Relaxed structures: WN

The crystal structure of WN was changed from wurtzite to rocksalt, WC type or zinc blende. The composition was held, and the atoms and the lattice relaxed within each structure's symmetry.

WN (P63mc), relaxed in rSCAN (GPAW):
{"group": "P6_3mc", "cell": {"a": 2.9, "c": 6.404}, "sites": [["N", "2b", "1/3", "2/3", 0.0322], ["W", "2b", "1/3", "2/3", 0.3428]]}

WN (Fm-3m), unstable to distortion according to a learned potential, relaxed in r2SCAN (VASP):
{"group": "Fm-3m", "cell": {"a": 4.343}, "sites": [["N", "4b", 0, 0, 0.5], ["W", "4a", 0, 0, 0]]}

WN (Fm-3m), unstable to distortion according to a learned potential, relaxed in rSCAN (GPAW):
{"group": "Fm-3m", "cell": {"a": 4.325}, "sites": [["N", "4b", 0, 0, 0.5], ["W", "4a", 0, 0, 0]]}

WN (F-43m), unstable to distortion according to a learned potential, relaxed in r2SCAN (VASP):
{"group": "F-43m", "cell": {"a": 4.647}, "sites": [["N", "4d", 0.25, 0.25, 0.75], ["W", "4a", 0, 0, 0]]}

WN (F-43m), unstable to distortion according to a learned potential, relaxed in rSCAN (GPAW):
{"group": "F-43m", "cell": {"a": 4.632}, "sites": [["N", "4d", 0.25, 0.25, 0.75], ["W", "4a", 0, 0, 0]]}
